Relaxed structures: Cd4S3Se

Films of Cd4S3Se were cut with (010) or (110) faces. Each has the bulk's composition, and bare surfaces. Indices refer to the conventional cell of the ordered crystal (Pmn21). On the hexagonal axes of the simpler crystal in which S and Se aren't told apart, (010) is of the type {10-10} and (110) is of the type {21-30}. The in-plane lattice was held at the bulk's, and all atoms relaxed.

The (010) surface of Cd4S3Se (Pmn21), 14.4 Å film, relaxed in HSE06:
32
Lattice="6.8516 0 0 0 8.4276 0 0 0 25.0804" pbc="T T F"
Se 6.186 4.214 6.173
S 6.136 0 6.361
Cd 3.799 4.214 7.002
Cd 3.829 0 7.086
Cd 0.017 2.085 7.554
Cd 0.017 6.343 7.554
S 2.628 2.111 7.732
S 2.628 6.316 7.732
S 6.033 2.11 10.028
S 6.033 6.318 10.028
Cd 3.481 2.16 10.17
Cd 3.481 6.268 10.17
Cd 0.031 4.214 11.182
Cd 6.764 0 11.264
Se 2.58 0 11.386
S 2.587 4.214 11.358
S 6.013 0 13.722
Se 6.006 4.214 13.694
Cd 3.338 4.214 13.816
Cd 3.457 0 13.899
Cd 0.055 2.054 14.91
Cd 0.055 6.373 14.91
S 2.607 2.104 15.052
S 2.607 6.323 15.052
S 6.054 2.103 17.348
S 6.054 6.325 17.348
Cd 3.443 2.129 17.527
Cd 3.443 6.298 17.527
Cd 0.403 4.214 17.994
Cd 0.373 0 18.078
S 2.71 4.214 18.719
Se 2.761 0 18.908

The (010) surface of Cd4S3Se (Pmn21), 14.4 Å film, relaxed in PBEsol:
32
Lattice="6.7862 0 0 0 8.3366 0 0 0 25.0804" pbc="T T F"
Se 6.14 4.168 6.222
S 6.088 0 6.399
Cd 3.787 4.168 7.108
Cd 3.818 0 7.19
Cd 0.008 2.061 7.613
Cd 0.008 6.276 7.613
S 2.59 2.087 7.786
S 2.59 6.25 7.786
S 5.972 2.086 10.052
S 5.972 6.251 10.052
Cd 3.444 2.137 10.192
Cd 3.444 6.2 10.192
Cd 0.031 4.168 11.191
Cd 6.695 0 11.278
Se 2.55 0 11.404
S 2.558 4.168 11.374
S 5.951 0 13.707
Se 5.943 4.168 13.676
Cd 3.302 4.168 13.802
Cd 3.424 0 13.89
Cd 0.051 2.032 14.888
Cd 0.051 6.305 14.888
S 2.578 2.083 15.029
S 2.578 6.254 15.029
S 5.983 2.081 17.295
S 5.983 6.255 17.295
Cd 3.401 2.108 17.467
Cd 3.401 6.229 17.467
Cd 0.425 4.168 17.89
Cd 0.394 0 17.973
S 2.695 4.168 18.681
Se 2.747 0 18.859

The (010) surface of Cd4S3Se (Pmn21), 14.4 Å film, relaxed in r2SCAN:
32
Lattice="6.8435 0 0 0 8.4154 0 0 0 25.0804" pbc="T T F"
Se 6.188 4.208 6.171
S 6.138 0 6.355
Cd 3.815 4.208 7.042
Cd 3.845 0 7.127
Cd 0.016 2.082 7.559
Cd 0.016 6.333 7.559
S 2.621 2.108 7.743
S 2.621 6.308 7.743
S 6.02 2.106 10.026
S 6.02 6.309 10.026
Cd 3.47 2.156 10.177
Cd 3.47 6.259 10.177
Cd 0.026 4.208 11.177
Cd 6.749 0 11.262
Se 2.57 0 11.394
S 2.578 4.208 11.365
S 5.999 0 13.715
Se 5.992 4.208 13.686
Cd 3.327 4.208 13.818
Cd 3.448 0 13.903
Cd 0.049 2.052 14.903
Cd 0.049 6.364 14.903
S 2.598 2.102 15.054
S 2.598 6.314 15.054
S 6.043 2.1 17.337
S 6.043 6.315 17.337
Cd 3.438 2.125 17.521
Cd 3.438 6.29 17.521
Cd 0.393 0 18.039
Cd 0.423 4.208 17.954
S 2.717 4.208 18.725
Se 2.766 0 18.909

The (110) surface of Cd4S3Se (Pmn21), 10.9 Å film, relaxed in HSE06:
32
Lattice="11.1475 0 0 0 6.8516 0 0 0 22.9869" pbc="T T F"
Se 4.107 2.681 6.199
S 1.501 6.083 6.843
Cd 3.711 0.292 7.016
Cd 2.044 3.731 7.292
S 8.02 2.666 7.652
Cd 5.683 3.416 8.192
Cd 7.747 0.356 8.335
S 5.553 6.019 8.352
Cd 0.716 0.042 9.086
S 0.782 2.613 9.16
Cd 9.516 3.46 9.485
S 9.517 6.028 9.645
S 4.77 2.592 10.508
Cd 4.794 0.02 10.679
Cd 2.364 3.352 11.014
Se 2.321 6.026 11.062
Se 8.821 2.6 11.924
Cd 8.778 6.777 11.973
Cd 6.347 3.446 12.308
S 6.372 6.017 12.479
S 1.625 2.603 13.342
Cd 1.626 0.035 13.501
S 10.36 6.038 13.827
Cd 10.426 3.467 13.901
S 5.589 2.594 14.635
Cd 3.395 3.782 14.652
Cd 5.458 6.842 14.795
S 3.122 6.092 15.335
Cd 9.098 0.305 15.695
Cd 7.43 3.717 15.971
S 9.641 2.658 16.144
Se 7.034 6.107 16.788

The (110) surface of Cd4S3Se (Pmn21), 10.9 Å film, relaxed in PBEsol:
32
Lattice="11.0261 0 0 0 6.7862 0 0 0 22.9869" pbc="T T F"
Se 4.074 2.656 6.246
S 1.469 6.026 6.877
Cd 3.655 0.302 7.111
Cd 2.053 3.709 7.377
S 7.936 2.65 7.659
Cd 5.62 3.372 8.242
Cd 7.649 0.378 8.406
S 5.494 5.947 8.39
Cd 0.714 0.04 9.112
S 0.762 2.583 9.19
Cd 9.399 3.426 9.501
S 9.418 5.966 9.664
S 4.715 2.559 10.518
Cd 4.745 0.015 10.685
Cd 2.334 3.313 11.02
Se 2.293 5.963 11.071
Se 8.727 2.57 11.916
Cd 8.686 6.706 11.966
Cd 6.275 3.408 12.302
S 6.306 5.953 12.468
S 1.603 2.572 13.323
Cd 1.621 0.033 13.486
S 10.258 5.977 13.797
Cd 10.306 3.433 13.875
S 5.527 2.554 14.597
Cd 3.371 3.771 14.581
Cd 5.4 6.765 14.745
S 3.084 6.044 15.327
Cd 8.968 0.316 15.61
Cd 7.365 3.695 15.876
S 9.552 2.633 16.11
Se 6.947 6.049 16.741

The (110) surface of Cd4S3Se (Pmn21), 10.9 Å film, relaxed in r2SCAN:
32
Lattice="11.1312 0 0 0 6.8435 0 0 0 22.9869" pbc="T T F"
Se 4.106 2.679 6.203
S 1.484 6.079 6.844
Cd 3.689 0.304 7.055
Cd 2.061 3.738 7.32
S 8.016 2.669 7.637
Cd 5.679 3.407 8.197
Cd 7.725 0.373 8.36
S 5.542 6.006 8.36
Cd 0.712 0.038 9.093
S 0.777 2.606 9.164
Cd 9.497 3.453 9.486
S 9.499 6.017 9.647
S 4.763 2.583 10.504
Cd 4.788 0.014 10.683
Cd 2.359 3.34 11.014
Se 2.315 6.013 11.065
Se 8.81 2.591 11.922
Cd 8.766 6.762 11.973
Cd 6.338 3.436 12.304
S 6.363 6.005 12.483
S 1.626 2.595 13.339
Cd 1.628 0.031 13.501
S 10.349 6.028 13.823
Cd 10.413 3.46 13.894
S 5.583 2.584 14.627
Cd 3.401 3.795 14.627
Cd 5.446 6.829 14.79
S 3.11 6.091 15.35
Cd 9.064 0.316 15.667
Cd 7.436 3.726 15.932
S 9.642 2.657 16.143
Se 7.019 6.101 16.784
